Relaxed structures: InSbSe3

Sheets with different numbers of (0001) layers were taken from layered InSbSe3, stacked as in the bulk. Each sheet stands free in vacuum, and its atoms and in-plane lattice relaxed.

InSbSe3 (R3m), relaxed in PBE+D3(BJ) (GPAW):
{"group": "R3m", "cell": {"a": 4.006, "c": 27.59}, "sites": [["In", "3a", 0, 0, 0.4005], ["Sb", "3a", 0, 0, 0.6013], ["Se", "3a", 0, 0, 0.0032], ["Se", "3a", 0, 0, 0.2123], ["Se", "3a", 0, 0, 0.7828]]}

A sheet of InSbSe3 (R3m), 1 layer, relaxed in PBE+D3(BJ) (GPAW):
5
Lattice="3.9915 0 0 -1.9958 3.4568 0 0 0 19.5529" pbc="T T F"
Se 1.996 1.152 6.485
In 0 2.305 7.824
Se 0 0 9.641
Sb 1.996 1.152 11.517
Se 0 2.305 13.075

A sheet of InSbSe3 (R3m), 2 layers, relaxed in PBE+D3(BJ) (GPAW):
10
Lattice="3.9992 0 0 -1.9996 3.4634 0 0 0 28.7711" pbc="T T F"
Se 2 1.154 6.468
In 0 2.309 7.802
Se 0 0 9.614
Sb 2 1.154 11.484
Se 0 2.309 13.035
Se 0 0 15.742
In 2 1.154 17.079
Se 0 2.309 18.883
Sb 0 0 20.759
Se 2 1.154 22.309
